Computed properties of CdMn2O4 (I41/a)

CdMn2O4 was modelled from MgMn2O4 (I41/a) by replacing Mg by Cd.

Method
r2SCAN: meta-GGA DFT (VASP), gave the structure
r2SCAN0: hybrid DFT (VASP), at the r2SCAN geometry
PBEsol: plane-wave DFT (VASP), relaxed for itself

Computing times, on virtual CPUs of a shared Intel Xeon server
Method | k-points | One run
r2SCAN (VASP) | 8×8×8 | not given
r2SCAN (GPAW) | 8×8×8 | 36 min on 8 CPUs
PBEsol (VASP) | 8×8×8 | not given
LAK (VASP) | 8×8×8 | not given
r2SCAN0 (VASP) | 4×4×4 | not given
One run is the wall time to compute the 14-atom cell from scratch, at fixed geometry with those k-points, plus any analysis of its bands, orbitals and charges, which differs between methods.

The formation energy's elemental references include antiferromagnetic fcc Mn. Bulk CdMn2O4 was computed with parallel spins. At its relaxed geometry under PBEsol, one antiparallel start ends about 35 meV per magnetic atom lower, so the moment, gap and stability given are not the ground state's.

Properties
Property | r2SCAN | r2SCAN0 | PBEsol
Band gap (eV) | 0.81 | 3.50 | 0.14
Formation energy (eV/atom) | −1.891 | n/a | −1.521
Spin moment per atom (μB) | 1.14 | 1.14 | 1.14
Volume per atom (Å³) | 11.96 | n/a | 11.82

In r2SCAN the valence edge is mainly Mn d and O p; the conduction edge is mainly Mn d. In GPAW, r2SCAN gives a band gap of 0.90 eV.

Stability
At 0 K, the machine-learned potential SevenNet-0 finds no imaginary vibration at the zone centre.

Structure
The crystal is tetragonal (I41/a). Its primitive cell in POSCAR format:
CdMn2O4
1.0
-3.1402 3.1402 4.2439
3.1402 -3.1402 4.2439
3.1402 3.1402 -4.2439
O Cd Mn
8 2 4
Direct
0.109 0.8712 0.6809
0.5719 0.891 0.7623
0.1288 0.8097 0.2377
0.5597 0.8219 0.1809
0.6212 0.4403 0.2623
0.1781 0.359 0.7377
0.1903 0.4281 0.3191
0.641 0.3788 0.8191
0.75 0.25 0.5
0 0 0
0.375 0.125 0.75
0.375 0.625 0.25
0.875 0.625 0.25
0.375 0.625 0.75